Relaxed structures: RuFe2Pd

In RuFe2Pd, every Fe atom was replaced by Cr, Mn, Co or Mo. Each began in the structure of RuFe2Pd, and the atoms and the lattice relaxed within its symmetry.

RuMo2Pd (P4/mmm), held on the lattice of RuFe2Pd, relaxed in PBEsol (VASP):
{"group": "P4/mmm", "cell": {"a": 3.01, "c": 5.715}, "sites": [["Mo", "2g", 0, 0, 0.2604], ["Pd", "1c", 0.5, 0.5, 0], ["Ru", "1d", 0.5, 0.5, 0.5]]}
